Relaxed structures: LaMnSi2

Biaxial strain was applied to LaMnSi2 in the (100) plane. Positive strain is tensile. The atoms and the rest of the lattice relaxed, so that the only stress is the imposed one.

LaMnSi2 (Cmcm), +1.2% biaxial strain in the (100) plane, spin-polarized, relaxed in PBE (VASP):
{"group": "Cmcm", "cell": {"a": 4.119, "b": 17.941, "c": 4.074}, "sites": [["La", "4c", 0, 0.1027, 0.25], ["Mn", "4c", 0, 0.2502, 0.75], ["Si", "4c", 0, 0.3197, 0.25], ["Si", "4c", 0, 0.464, 0.25]]}

LaMnSi2 (Cmcm), +2.4% biaxial strain in the (100) plane, spin-polarized, relaxed in PBE (VASP):
{"group": "Cmcm", "cell": {"a": 4.078, "b": 18.154, "c": 4.123}, "sites": [["La", "4c", 0, 0.1029, 0.75], ["Mn", "4c", 0, 0.2511, 0.25], ["Si", "4c", 0, 0.3193, 0.75], ["Si", "4c", 0, 0.4647, 0.75]]}

LaMnSi2 (Cmcm), +3.6% biaxial strain in the (100) plane, spin-polarized, relaxed in PBE (VASP):
{"group": "Cmcm", "cell": {"a": 4.039, "b": 18.367, "c": 4.171}, "sites": [["La", "4c", 0, 0.103, 0.75], ["Mn", "4c", 0, 0.252, 0.25], ["Si", "4c", 0, 0.3188, 0.75], ["Si", "4c", 0, 0.4654, 0.75]]}

LaMnSi2 (Cmcm), +3.6% biaxial strain in the (100) plane, other dimensions held, spin-polarized, relaxed in PBE (VASP):
{"group": "Cmcm", "cell": {"a": 4.159, "b": 18.367, "c": 4.171}, "sites": [["La", "4c", 0, 0.1027, 0.75], ["Mn", "4c", 0, 0.2509, 0.25], ["Si", "4c", 0, 0.3181, 0.75], ["Si", "4c", 0, 0.4648, 0.75]]}
